Ta3CP2 (Amm2)

This crystal was built from Ta3CN2 (Amm2; itself made from TaN by substitution) by replacing N by P.

Structure relaxed by r2SCAN in the program VASP. Relaxed separately: PBEsol (VASP) and the machine-learned potential MACE-MPA-0.

Computing times, on virtual CPUs of a shared Intel Xeon server
Method | k-points | One run
r2SCAN (VASP) | 5×7×7 | 3.6 min on 4 CPUs
PBEsol (VASP) | 5×7×7 | 6 min on 1 CPU
r2SCAN+rVV10 (VASP) | 5×7×7 | 7.6 min on 2 CPUs
MACE-MPA-0 | n/a | under 1 s on 1 CPU
One run is the wall time to compute the 12-atom cell from scratch, at fixed geometry with those k-points, plus any analysis of its bands, orbitals and charges, which differs between methods.

A machine-learned potential finds that this structure, once disturbed, distorts and gains at least 391 meV per atom. The formation energy's elemental references include diamond-cubic C and orthorhombic P. The density of states is a broadened average over interpolated bands, and can be 20% or more from the value at the Fermi level itself.

The crystal is orthorhombic (Amm2). Its primitive cell in extended XYZ format, in Å:
12
Lattice="6.4631 0 0 0 5.0475 2.9098 0 -5.0475 2.9098" pbc="T T T"
C 3.232 1.986 1.146
C 3.232 -1.986 1.146
P 0 -3.024 4.019
P 0 0 3.408
P 0 3.024 4.019
P 3.232 0 3.749
Ta 0 0 5.767
Ta 1.794 -1.806 2.832
Ta 1.794 1.806 2.832
Ta 3.232 0 0.332
Ta 4.669 -1.806 2.832
Ta 4.669 1.806 2.832

At 0 K, MACE-MPA-0 finds it unstable, with imaginary vibration at the zone centre (down to 67i cm⁻¹).

Property | Method and value
Formation energy (eV/atom) | r2SCAN gives −0.307, PBEsol gives −0.260, MACE-MPA-0 gives −0.297
Volume per atom (Å³) | r2SCAN gives 15.82, PBEsol gives 15.49, MACE-MPA-0 gives 14.82
Density of states within 0.4 eV of E_F (states/eV per atom) | r2SCAN gives 0.34, PBEsol gives 0.39

It has no band gap in r2SCAN, and the states at the Fermi level are mainly Ta d.